Magnetic moments of Cs2RbCrF6 (Fm-3m)

The starting structure is that of Cs3TiF6 (I4/mmm), with Ti replaced by Cr, and the Cs on one of its sites replaced by Rb.

Method
VASP relaxed the atoms and the lattice in PBE+U, with PBE PAW potentials (F, Cr_pv, Rb_sv, Cs_sv), a 520 eV cutoff, Gaussian smearing of 0.05 eV, U = 3.7 eV on Cr d and 5×5×5 k-points along the computed cell's own vectors. r2SCAN was run once at that geometry, with no U, from the same starting spins. Its potential for Cr has the 3p shell in the core. The spins are collinear and spin–orbit coupling is left out, so no moment has an orbital part. An atom's moment is the part within a sphere round it, so the atoms' moments needn't add up to the cell's. In a test, such moments on V to Ni lay typically 0.2 to 0.4 μB from measured ordered moments. In a test, a search of spin orders like the one below ended with antiparallel spins for three in four known antiferromagnets, and with parallel ones for seven in eight ferromagnets.

Computing times, on virtual CPUs of a shared server
Method | k-points | Work | Runs | Total CPU time
PBE+U (VASP) | 5×5×5 | 1 cell of 10 atoms, relaxed | 5 | 1.9 h
r2SCAN (VASP) | 5×5×5 | 1 cell of 10 atoms, fixed geometry | 1 | 9.1 min
A total includes any relaxation, mostly from another method's geometry, and further runs for band edges, spin states, other properties or references, whose cells and meshes can differ.

The PBE+U formation energy is against the pure elements, each relaxed by the same method but with no U on Cr. It includes the fitted corrections of Wang et al. (2021) that the Materials Project uses: −0.462 eV for each F and −1.999 eV for each Cr. In a test on known compounds, such values lay typically 0.05 eV per atom from measured enthalpies, and over 0.18 in one case of ten. It doesn't show whether the crystal is stable against other compounds.

Structure
The crystal is cubic, Fm-3m (No. 225), with a = 9.355 Å. These and the sites are of the conventional cell, and the computed one has 10 atoms.

Element | Site | Position | Spin moment in PBE+U (μB) | Spin moment in r2SCAN (μB)
F | 24e | 0, 0, 0.2096 | 0.00 | 0.01
Cr | 4a | 0, 0, 0 | 2.91 | 2.87
Rb | 4b | 0, 0, 1/2 | 0.00 | 0.00
Cs | 8c | 1/4, 1/4, 1/4 | 0.00 | 0.00

Results
Net spin moment of the 10-atom cell: PBE+U gives 3.00 μB, r2SCAN gives 3.00 μB
Formation energy: PBE+U gives −3.118 eV/atom
Volume: PBE+U gives 20.47 Å³ per atom

In PBE+U the state given has parallel spins, and a gap at the computed k-points. Its spins started with sizes of 4 μB on Cr. The crystal was first relaxed from a start with parallel spins, and two other patterns of signs were then tried at that geometry. The first state is the one given. The nearest other had antiparallel spins that cancel, and lay within 1 meV per atom of Cr of it, above or below. So small a difference leaves the true order open. The relaxation kept the symmetry of the atoms and their starting spins. Any distortions of under 0.02 Å were then averaged out. The crystal started in the space group I4/mmm and ended in Fm-3m.